Relaxed structures: YSi2

In YSi2, one Si atom in 24 was replaced by Ti, V or Ir. All runs used one cell of 36 atoms, in which the atoms and the lattice relaxed.

Ti substituting for Si in YSi2 (P6/mmm), 1 in 24, relaxed in r2SCAN:
{"group": "R32", "cell": {"a": 14.176, "c": 11.958}, "sites": [["Si", "6c", 0, 0, 0.3205], ["Si", "9d", 0, 0.1688, 0], ["Si", "9d", 0, 0.5006, 0], ["Si", "9d", 0, 0.666, 0], ["Si", "18f", 0.0018, 0.1672, 0.3323], ["Si", "18f", 0.0034, 0.5013, 0.3333], ["Ti", "3a", 0, 0, 0], ["Y", "9e", 0, 0.3294, 0.5], ["Y", "9e", 0, 0.8363, 0.5], ["Y", "18f", 0.0001, 0.8281, 0.1673]]}

Ti substituting for Si in YSi2 (P6/mmm), 1 in 24, relaxed in PBEsol:
{"group": "R32", "cell": {"a": 14.164, "c": 11.644}, "sites": [["Si", "6c", 0, 0, 0.319], ["Si", "9d", 0, 0.1686, 0], ["Si", "9d", 0, 0.5001, 0], ["Si", "9d", 0, 0.6655, 0], ["Si", "18f", 0.0013, 0.1672, 0.3317], ["Si", "18f", 0.0027, 0.5013, 0.333], ["Ti", "3a", 0, 0, 0], ["Y", "9e", 0, 0.33, 0.5], ["Y", "9e", 0, 0.837, 0.5], ["Y", "18f", 0.0003, 0.8281, 0.833]]}

V substituting for Si in YSi2 (P6/mmm), 1 in 24, spin-polarized, relaxed in r2SCAN:
{"group": "R32", "cell": {"a": 14.141, "c": 11.972}, "sites": [["Si", "6c", 0, 0, 0.3266], ["Si", "9d", 0, 0.1672, 0], ["Si", "9d", 0, 0.5009, 0], ["Si", "9d", 0, 0.667, 0], ["Si", "18f", 0.0013, 0.1673, 0.3325], ["Si", "18f", 0.0019, 0.5004, 0.3333], ["V", "3a", 0, 0, 0], ["Y", "9e", 0, 0.331, 0.5], ["Y", "9e", 0, 0.8356, 0.5], ["Y", "18f", 0.0002, 0.8302, 0.1682]]}

V substituting for Si in YSi2 (P6/mmm), 1 in 24, spin-polarized, relaxed in PBEsol:
{"group": "R32", "cell": {"a": 14.1, "c": 11.679}, "sites": [["Si", "6c", 0, 0, 0.3248], ["Si", "9d", 0, 0.1648, 0], ["Si", "9d", 0, 0.501, 0], ["Si", "9d", 0, 0.6669, 0], ["Si", "18f", 0.0012, 0.1675, 0.3317], ["Si", "18f", 0.0012, 0.4998, 0.333], ["V", "3a", 0, 0, 0], ["Y", "9e", 0, 0.3308, 0.5], ["Y", "9e", 0, 0.8361, 0.5], ["Y", "18f", 0.0003, 0.8307, 0.8325]]}

Ir substituting for Si in YSi2 (P6/mmm), 1 in 24, relaxed in r2SCAN:
{"group": "R32", "cell": {"a": 14.07, "c": 12.006}, "sites": [["Ir", "3b", 0, 0, 0.5], ["Si", "6c", 0, 0, 0.1666], ["Si", "9e", 0, 0.1631, 0.5], ["Si", "9e", 0, 0.5019, 0.5], ["Si", "9e", 0, 0.6693, 0.5], ["Si", "18f", 0.0006, 0.1678, 0.8327], ["Si", "18f", 0.0008, 0.4992, 0.1664], ["Y", "9d", 0, 0.3321, 0], ["Y", "9d", 0, 0.834, 0], ["Y", "18f", 0.0002, 0.8329, 0.6703]]}

Ir substituting for Si in YSi2 (P6/mmm), 1 in 24, relaxed in PBEsol:
{"group": "R32", "cell": {"a": 14.043, "c": 11.722}, "sites": [["Ir", "3a", 0, 0, 0], ["Si", "6c", 0, 0, 0.3327], ["Si", "9d", 0, 0.1633, 0], ["Si", "9d", 0, 0.5014, 0], ["Si", "9d", 0, 0.6686, 0], ["Si", "18f", 0.0003, 0.1676, 0.3327], ["Si", "18f", 0.0009, 0.4995, 0.6665], ["Y", "9e", 0, 0.3325, 0.5], ["Y", "9e", 0, 0.8339, 0.5], ["Y", "18f", 0.0002, 0.8323, 0.1698]]}
